Crystal record: Cr6BSnSi (P-6)

Cr6BSnSi was derived from Ti6BSnSi (P-6; itself made from Ti6BSi2 by substitution) by replacing Ti by Cr.

The geometry is from PBEsol (VASP, 520 eV cutoff) under symmetry constraints. Single-point runs followed with r2SCAN (GPAW). Values from the machine-learned potential PET-OMat-S and revPBE (Quantum ESPRESSO) follow a separate relaxation.

Computing times, on virtual CPUs of a shared server
Method | k-points | One run
PBEsol (VASP) | 5×5×9 | not given
revPBE (Quantum ESPRESSO) | 5×5×9 | 94 s on 4 CPUs
r2SCAN (GPAW) | 5×5×9 | not given
PET-OMat-S | n/a | under 1 s on 1 CPU
One run is the wall time to compute the 9-atom cell from scratch, at fixed geometry with those k-points, plus any analysis of its bands, orbitals and charges, which differs between methods.

The density of states is a broadened average over interpolated bands, and can be 20% or more from the value at the Fermi level itself. The properties listed below are for a state with no moment on Cr.

The crystal is hexagonal (P-6). Its primitive cell in POSCAR format:
Cr6BSnSi
1.0
6.4478 0 0
-3.2239 5.5839 0
0 0 2.9549
B Si Cr Sn
1 1 6 1
Direct
0 0 0
0.3333 0.6667 0.5
0.2296 0.9921 0.5
0.7626 0.7704 0.5
0.0079 0.2374 0.5
0.6156 0.9614 0
0.3458 0.3844 0
0.0386 0.6542 0
0.6667 0.3333 0.5

At 0 K, PET-OMat-S finds no imaginary vibration in a supercell of 18 atoms.

Formation energy (eV/atom): PBEsol gives −0.057, PET-OMat-S gives −0.015, revPBE gives 0.043
Volume per atom (Å³): PBEsol gives 11.82, PET-OMat-S gives 12.30, revPBE gives 12.50
Bulk modulus (GPa): PET-OMat-S gives 160
Density of states at E_F (states/eV per atom): PBEsol gives 0.89, r2SCAN gives 0.79, revPBE gives 0.97

It has no band gap in PBEsol, and the states at the Fermi level are mainly Cr d.